GeSi6C7 (I-4m2)

GeSi6C7 was built from SnSi6C7 (I-4m2; itself made from SiC by substitution) by replacing Sn by Ge.

VASP relaxed the cell in PBE, with PBE PAW potentials (C, Si, Ge_d), a 520 eV cutoff, Gaussian smearing of 0.02 eV. A copy was also relaxed with the machine-learned potential PET-OMat-S.

Computing times, on virtual CPUs of a shared server
Method | k-points | One run
PBE (VASP) | 8×8×8 | 5.3 min on 1 CPU
PET-OMat-S | n/a | under 1 s on 1 CPU
One run is the wall time to compute the 14-atom cell from scratch, at fixed geometry with those k-points, plus any analysis of its bands, orbitals and charges, which differs between methods.

The formation energy's elemental references include diamond-cubic C.

Tetragonal, I-4m2 (No. 119), with a = 3.120 Å, c = 30.866 Å
C 4e (0, 0, 0.0706), 4e (0, 0, 0.3588), 4e (0, 0, 0.2112), 2b (0, 0, 1/2)
Si 4f (0, 1/2, 0.1764), 4f (1/2, 0, 0.1059), 4f (0, 1/2, 0.0353)
Ge 2d (1/2, 0, 1/4)

Si has 4 C at 1.89 to 1.90 Å; Ge has 4 C at 1.97 Å.

Property | PBE | PET-OMat-S
Band gap (eV) | 1.36 | n/a
Formation energy (eV/atom) | −0.173 | −0.171
Volume per atom (Å³) | 10.73 | 10.71
Bulk modulus (GPa) | n/a | 202
Harmonic-mean hole mass (m_e) | 0.49 | n/a

In PBE the gap is indirect; the valence edge is mainly C p; the conduction edge is mainly Si p and C s. The tight-binding model GFN1-xTB disagrees on the band gap, giving 2.00 eV.

A sample of this composition has been made, with a cell that fits F-43m (Chiu et al., 1995).

At 0 K, PET-OMat-S finds no imaginary vibration in a supercell of 56 atoms.